Relaxed structures: MgAu

A uniaxial stress strained MgAu along [001]. Positive strain is tensile. The atoms and the rest of the lattice relaxed, so that the only stress is the imposed one.

MgAu (Pm-3m), relaxed in vdW-DF-cx (VASP):
{"group": "Pm-3m", "cell": {"a": 3.267}, "sites": [["Au", "1a", 0, 0, 0], ["Mg", "1b", 0.5, 0.5, 0.5]]}

MgAu (Pm-3m), -0.8% uniaxial strain along [001], relaxed in PBEsol (our DFT code):
{"group": "P4/mmm", "cell": {"a": 3.274, "c": 3.233}, "sites": [["Au", "1a", 0, 0, 0], ["Mg", "1d", 0.5, 0.5, 0.5]]}

MgAu (Pm-3m), -0.8% uniaxial strain along [001], relaxed in vdW-DF-cx (VASP):
{"group": "P4/mmm", "cell": {"a": 3.281, "c": 3.24}, "sites": [["Au", "1a", 0, 0, 0], ["Mg", "1d", 0.5, 0.5, 0.5]]}

MgAu (Pm-3m), -1.6% uniaxial strain along [001], relaxed in PBEsol (our DFT code):
{"group": "P4/mmm", "cell": {"a": 3.286, "c": 3.207}, "sites": [["Au", "1a", 0, 0, 0], ["Mg", "1d", 0.5, 0.5, 0.5]]}

MgAu (Pm-3m), -1.6% uniaxial strain along [001], relaxed in vdW-DF-cx (VASP):
{"group": "P4/mmm", "cell": {"a": 3.293, "c": 3.214}, "sites": [["Au", "1a", 0, 0, 0], ["Mg", "1d", 0.5, 0.5, 0.5]]}

MgAu (Pm-3m), -2.4% uniaxial strain along [001], relaxed in PBEsol (our DFT code):
{"group": "P4/mmm", "cell": {"a": 3.295, "c": 3.181}, "sites": [["Au", "1a", 0, 0, 0], ["Mg", "1d", 0.5, 0.5, 0.5]]}

MgAu (Pm-3m), -2.4% uniaxial strain along [001], relaxed in vdW-DF-cx (VASP):
{"group": "P4/mmm", "cell": {"a": 3.303, "c": 3.188}, "sites": [["Au", "1a", 0, 0, 0], ["Mg", "1d", 0.5, 0.5, 0.5]]}

MgAu (Pm-3m), -2.4% uniaxial strain along [001], relaxed in r2SCAN (our DFT code):
{"group": "P4/mmm", "cell": {"a": 3.308, "c": 3.193}, "sites": [["Au", "1a", 0, 0, 0], ["Mg", "1d", 0.5, 0.5, 0.5]]}

MgAu (Pm-3m), -2.4% uniaxial strain along [001], relaxed in PBE (SIESTA):
{"group": "P4/mmm", "cell": {"a": 3.344, "c": 3.229}, "sites": [["Au", "1a", 0, 0, 0], ["Mg", "1d", 0.5, 0.5, 0.5]]}

MgAu (Pm-3m), -2.4% uniaxial strain along [001], other dimensions held, relaxed in PBEsol (our DFT code):
{"group": "P4/mmm", "cell": {"a": 3.259, "c": 3.181}, "sites": [["Au", "1a", 0, 0, 0], ["Mg", "1d", 0.5, 0.5, 0.5]]}

MgAu (Pm-3m), -2.4% uniaxial strain along [001], other dimensions held, relaxed in vdW-DF-cx (VASP):
{"group": "P4/mmm", "cell": {"a": 3.267, "c": 3.188}, "sites": [["Au", "1a", 0, 0, 0], ["Mg", "1d", 0.5, 0.5, 0.5]]}
